SnGe5C2 (Cmm2)

This crystal was modelled from SnGe5Si2 (Cmm2; itself made from Ge by substitution) by replacing Si by C.

How was it computed?
Structure relaxed by r2SCAN in our DFT code. Relaxed separately: PBEsol (our DFT code), the machine-learned potential PET-OMAD-S and rVV10 (VASP).

Computing times, on virtual CPUs of a shared Intel Xeon server
Method | k-points | One run
r2SCAN (our DFT code) | 7×7×7 | 2.4 min on 1 CPU
PBEsol (our DFT code) | 7×7×7 | 98 s on 1 CPU
rVV10 (VASP) | 7×7×7 | not given
LAK (VASP) | 7×7×7 | not given
v2-sregTM (VASP) | 7×7×7 | not given
HSE06 (our DFT code) | 6×6×6 | 2 min on 4 CPUs
HSE03 (our DFT code) | 6×6×6 | 1.8 min on 4 CPUs
PET-OMAD-S | n/a | under 1 s on 1 CPU
One run is the wall time to compute the 8-atom cell from scratch, at fixed geometry with those k-points, plus any analysis of its bands, orbitals and charges, which differs between methods.

The formation energy's elemental references include diamond-cubic C. The density of states is a broadened average over interpolated bands, and can be 20% or more from the value at the Fermi level itself.

What does the calculation predict?
Property | r2SCAN | PBEsol | PET-OMAD-S | rVV10
Formation energy (eV/atom) | 0.581 | 0.575 | 0.532 | 0.590
Volume per atom (Å³) | 18.11 | 17.98 | 17.95 | 19.57
Bulk modulus (GPa) | n/a | n/a | 95 | n/a
Density of states at E_F (states/eV per atom) | 0.12 | 0.21 | n/a | 0.23
Highest phonon at Γ (cm⁻¹) | 549 | 531 | 542 | n/a

It has no band gap in r2SCAN. It has none in HSE06 or HSE03 either. The tight-binding model GFN1-xTB has no result, as it relaxes the crystal to another structure.

What is known of its stability?
At 0 K, r2SCAN finds no imaginary vibration at the zone centre. In r2SCAN it is unstable against its elements.

Where are the atoms?
The crystal is orthorhombic, Cmm2 (No. 35), with a = 7.324 Å, b = 7.415 Å, c = 5.336 Å. Its sites are C 4e (0, 0.238, 0.507); Ge 4d (0.240, 0, 0.988), 2a (0, 0, 0.297), 4c (1/4, 1/4, 0.710); Sn 2b (0, 1/2, 0.293).